Relaxed structures: CoNiZnGe

One point defect at a time was put into CoNiZnGe: Ge-on-Co antisite; Ge-on-Ni antisite; Zn vacancy. The perfect cell has 32 atoms. Its lattice was held, and the atoms relaxed.

CoNiZnGe (F-43m), spin-polarized, relaxed in PBEsol:
{"group": "F-43m", "cell": {"a": 5.697}, "sites": [["Co", "4a", 0, 0, 0], ["Ge", "4c", 0.25, 0.25, 0.25], ["Ni", "4b", 0, 0, 0.5], ["Zn", "4d", 0.25, 0.25, 0.75]]}

A neutral Ge-on-Co antisite in CoNiZnGe (F-43m), 32-atom cell, spin-polarized, relaxed in r2SCAN:
{"group": "F-43m", "cell": {"a": 11.486}, "sites": [["Co", "4b", 0, 0, 0.5], ["Co", "24g", 0.0007, 0.25, 0.25], ["Ge", "4a", 0, 0, 0], ["Ge", "16e", 0.1238, 0.1238, 0.3762], ["Ge", "16e", 0.1315, 0.1315, 0.8685], ["Ni", "4c", 0.25, 0.25, 0.25], ["Ni", "4d", 0.25, 0.25, 0.75], ["Ni", "24f", 0, 0, 0.2497], ["Zn", "16e", 0.1236, 0.1236, 0.6236], ["Zn", "16e", 0.1284, 0.1284, 0.1284]]}

A neutral Ge-on-Co antisite in CoNiZnGe (F-43m), 32-atom cell, spin-polarized, relaxed in PBEsol:
{"group": "F-43m", "cell": {"a": 11.393}, "sites": [["Co", "4b", 0, 0, 0.5], ["Co", "24g", 0.0028, 0.25, 0.25], ["Ge", "4a", 0, 0, 0], ["Ge", "16e", 0.1242, 0.1242, 0.3758], ["Ge", "16e", 0.1326, 0.1326, 0.8674], ["Ni", "4c", 0.25, 0.25, 0.25], ["Ni", "4d", 0.25, 0.25, 0.75], ["Ni", "24f", 0, 0, 0.2495], ["Zn", "16e", 0.1242, 0.1242, 0.6242], ["Zn", "16e", 0.1278, 0.1278, 0.1278]]}

A neutral Ge-on-Ni antisite in CoNiZnGe (F-43m), 32-atom cell, spin-polarized, relaxed in r2SCAN:
{"group": "F-43m", "cell": {"a": 11.486}, "sites": [["Co", "4a", 0, 0, 0], ["Co", "4b", 0, 0, 0.5], ["Co", "24g", 0.0032, 0.25, 0.75], ["Ge", "4d", 0.25, 0.25, 0.75], ["Ge", "16e", 0.1181, 0.1181, 0.8819], ["Ge", "16e", 0.1263, 0.1263, 0.3737], ["Ni", "4c", 0.25, 0.25, 0.25], ["Ni", "24f", 0, 0, 0.2506], ["Zn", "16e", 0.1212, 0.1212, 0.6212], ["Zn", "16e", 0.1267, 0.1267, 0.1267]]}

A neutral Ge-on-Ni antisite in CoNiZnGe (F-43m), 32-atom cell, spin-polarized, relaxed in PBEsol:
{"group": "F-43m", "cell": {"a": 11.393}, "sites": [["Co", "4a", 0, 0, 0], ["Co", "4b", 0, 0, 0.5], ["Co", "24g", 0.001, 0.25, 0.25], ["Ge", "4d", 0.25, 0.25, 0.75], ["Ge", "16e", 0.1182, 0.1182, 0.8818], ["Ge", "16e", 0.1253, 0.1253, 0.3747], ["Ni", "4c", 0.25, 0.25, 0.25], ["Ni", "24f", 0, 0, 0.252], ["Zn", "16e", 0.1224, 0.1224, 0.6224], ["Zn", "16e", 0.1257, 0.1257, 0.1257]]}

A neutral Zn vacancy in CoNiZnGe (F-43m), 32-atom cell, spin-polarized, relaxed in r2SCAN:
{"group": "F-43m", "cell": {"a": 11.486}, "sites": [["Co", "16e", 0.1254, 0.1254, 0.1254], ["Co", "16e", 0.1256, 0.1256, 0.6256], ["Ge", "4a", 0, 0, 0], ["Ge", "4b", 0, 0, 0.5], ["Ge", "24g", 0.005, 0.25, 0.75], ["Ni", "16e", 0.1254, 0.1254, 0.8746], ["Ni", "16e", 0.1256, 0.1256, 0.3744], ["Zn", "4c", 0.25, 0.25, 0.25], ["Zn", "24f", 0, 0, 0.2501]]}

A neutral Zn vacancy in CoNiZnGe (F-43m), 32-atom cell, spin-polarized, relaxed in PBEsol:
{"group": "F-43m", "cell": {"a": 11.393}, "sites": [["Co", "16e", 0.1252, 0.1252, 0.1252], ["Co", "16e", 0.1255, 0.1255, 0.6255], ["Ge", "4a", 0, 0, 0], ["Ge", "4b", 0, 0, 0.5], ["Ge", "24g", 0.0045, 0.25, 0.75], ["Ni", "16e", 0.1254, 0.1254, 0.3746], ["Ni", "16e", 0.1269, 0.1269, 0.8731], ["Zn", "4c", 0.25, 0.25, 0.25], ["Zn", "24f", 0, 0, 0.2496]]}
